Relaxed structures: Cs2Ni3S4

Films of Cs2Ni3S4 with (110) faces were cut to different thicknesses. Each has the bulk's composition, and bare surfaces. The in-plane lattice was held at the bulk's, and all atoms relaxed.

Cs2Ni3S4 (Fmmm), relaxed in r2SCAN:
{"group": "Fmmm", "cell": {"a": 5.915, "b": 10.045, "c": 14.872}, "sites": [["Cs", "8i", 0, 0, 0.337], ["Ni", "4a", 0, 0, 0], ["Ni", "8e", 0.25, 0.25, 0], ["S", "16m", 0, 0.1676, 0.0954]]}

The (110) surface of Cs2Ni3S4 (Fmmm), 5.0 Å film, spin-polarized, relaxed in r2SCAN:
18
Lattice="5.8287 0 0 0 14.8723 0 0 0 17.2065" pbc="T T F"
Ni 3.705 0 6.189
Cs 0.786 4.036 6.825
Cs 0.786 10.837 6.825
S 3.7 1.55 7.571
S 3.7 13.322 7.571
S 3.699 5.971 8.123
S 3.699 8.901 8.123
Ni 2.256 0 8.407
Ni 5.145 0 8.406
Ni 2.229 7.436 8.799
Ni 5.169 7.436 8.8
S 0.786 1.465 9.084
S 0.786 13.407 9.084
S 0.785 5.886 9.635
S 0.785 8.986 9.635
Cs 3.7 3.4 10.382
Cs 3.7 11.472 10.382
Ni 0.781 7.436 11.018

The (110) surface of Cs2Ni3S4 (Fmmm), 5.0 Å film, spin-polarized, relaxed in PBEsol:
18
Lattice="5.7682 0 0 0 14.568 0 0 0 17.2065" pbc="T T F"
Ni 3.664 0 6.23
Cs 0.777 3.963 6.834
Cs 0.777 10.605 6.834
S 3.663 1.523 7.605
S 3.663 13.045 7.605
S 3.66 5.826 8.115
S 3.66 8.742 8.115
Ni 2.255 0 8.445
Ni 5.072 0 8.445
Ni 2.184 7.284 8.762
Ni 5.135 7.284 8.762
S 0.779 1.458 9.092
S 0.779 13.11 9.092
S 0.776 5.761 9.602
S 0.776 8.807 9.602
Cs 3.662 3.321 10.372
Cs 3.662 11.247 10.372
Ni 0.775 7.284 10.977

The (110) surface of Cs2Ni3S4 (Fmmm), 7.6 Å film, spin-polarized, relaxed in r2SCAN:
27
Lattice="5.8287 0 0 0 14.8723 0 0 0 19.7256" pbc="T T F"
S 2.974 5.995 6.634
S 2.974 8.878 6.634
Cs 1.31 2.868 7.12
Cs 1.31 12.004 7.12
Ni 1.483 7.436 7.283
Ni 4.461 7.436 7.284
Ni 4.41 0 7.685
S 0.054 6.004 8.175
S 0.054 8.868 8.175
S 4.436 1.543 9.074
S 4.436 13.33 9.074
Ni 0.076 0 9.863
Ni 2.99 0 9.863
Cs 2.99 5.03 9.863
Ni 0.076 7.436 9.863
Cs 2.99 9.843 9.863
S 1.545 1.543 10.651
S 1.545 13.33 10.651
S 0.098 6.004 11.55
S 0.098 8.868 11.55
Ni 1.57 0 12.04
Ni 1.52 7.436 12.442
Ni 4.498 7.436 12.442
Cs 4.671 2.868 12.605
Cs 4.671 12.004 12.605
S 3.007 5.995 13.092
S 3.007 8.878 13.092

The (110) surface of Cs2Ni3S4 (Fmmm), 7.6 Å film, spin-polarized, relaxed in PBEsol:
27
Lattice="5.7682 0 0 0 14.568 0 0 0 19.7256" pbc="T T F"
S 2.937 5.874 6.672
S 2.937 8.694 6.672
Cs 1.341 2.713 7.198
Cs 1.341 11.855 7.198
Ni 1.451 7.284 7.328
Ni 4.423 7.284 7.327
Ni 4.37 0 7.757
S 0.051 5.852 8.2
S 0.051 8.716 8.2
S 4.391 1.547 9.099
S 4.391 13.021 9.099
Ni 0.075 0 9.863
Ni 2.959 0 9.863
Cs 2.959 4.942 9.863
Ni 0.075 7.284 9.863
Cs 2.959 9.626 9.863
S 1.527 1.547 10.627
S 1.527 13.021 10.627
S 0.099 5.852 11.526
S 0.099 8.716 11.526
Ni 1.549 0 11.968
Ni 1.496 7.284 12.399
Ni 4.468 7.284 12.398
Cs 4.578 2.713 12.528
Cs 4.578 11.855 12.528
S 2.982 5.874 13.054
S 2.982 8.694 13.054

The (110) surface of Cs2Ni3S4 (Fmmm), 10.1 Å film, spin-polarized, relaxed in r2SCAN:
36
Lattice="5.8287 0 0 0 14.8723 0 0 0 22.2446" pbc="T T F"
S 3.027 5.992 6.943
S 3.027 8.881 6.943
Cs 1.304 3 7.061
Cs 1.304 11.873 7.061
Ni 4.337 0 7.233
Ni 1.529 7.436 7.601
Ni 4.512 7.436 7.603
S 0.099 6.009 8.509
S 0.099 8.864 8.509
S 4.356 1.53 8.661
S 4.356 13.342 8.661
Ni 2.915 0 9.483
Ni 5.827 0 9.478
Cs 3 5.07 10.14
Cs 3 9.802 10.14
Ni 0.148 7.436 10.195
S 1.466 1.406 10.329
S 1.466 13.466 10.329
S 0.181 6.03 11.915
S 0.181 8.842 11.915
Ni 1.499 0 12.05
Cs 4.476 2.366 12.105
Cs 4.476 12.506 12.105
Ni 1.649 7.436 12.767
Ni 4.561 7.436 12.761
S 3.12 5.906 13.583
S 3.12 8.966 13.583
S 1.548 1.428 13.736
S 1.548 13.445 13.736
Ni 0.118 0 14.644
Ni 2.964 0 14.642
Ni 3.138 7.436 15.011
Cs 0.343 4.436 15.183
Cs 0.343 10.436 15.183
S 4.449 1.445 15.302
S 4.449 13.428 15.302

The (110) surface of Cs2Ni3S4 (Fmmm), 10.1 Å film, spin-polarized, relaxed in PBEsol:
36
Lattice="5.7682 0 0 0 14.568 0 0 0 22.2446" pbc="T T F"
S 2.981 5.88 6.967
S 2.981 8.688 6.967
Cs 1.335 2.882 7.128
Cs 1.335 11.686 7.128
Ni 4.322 0 7.284
Ni 1.478 7.284 7.624
Ni 4.473 7.284 7.629
S 0.088 5.866 8.55
S 0.088 8.702 8.55
S 4.337 1.509 8.687
S 4.337 13.059 8.687
Ni 0.018 0 9.495
Ni 2.914 0 9.502
Cs 2.959 5 10.16
Ni 0.123 7.284 10.229
Cs 2.959 9.568 10.16
S 1.474 1.403 10.329
S 1.474 13.165 10.329
S 0.157 5.881 11.915
S 0.157 8.687 11.915
Ni 1.507 0 12.016
Cs 4.44 2.284 12.085
Cs 4.44 12.284 12.085
Ni 1.612 7.284 12.75
Ni 4.485 7.284 12.742
S 3.062 5.775 13.558
S 3.062 8.793 13.558
S 1.542 1.418 13.695
S 1.542 13.15 13.695
Ni 0.152 0 14.621
Ni 2.925 0 14.616
Ni 3.076 7.284 14.961
Cs 0.295 4.402 15.117
Cs 0.295 10.166 15.117
S 4.417 1.404 15.278
S 4.417 13.164 15.278
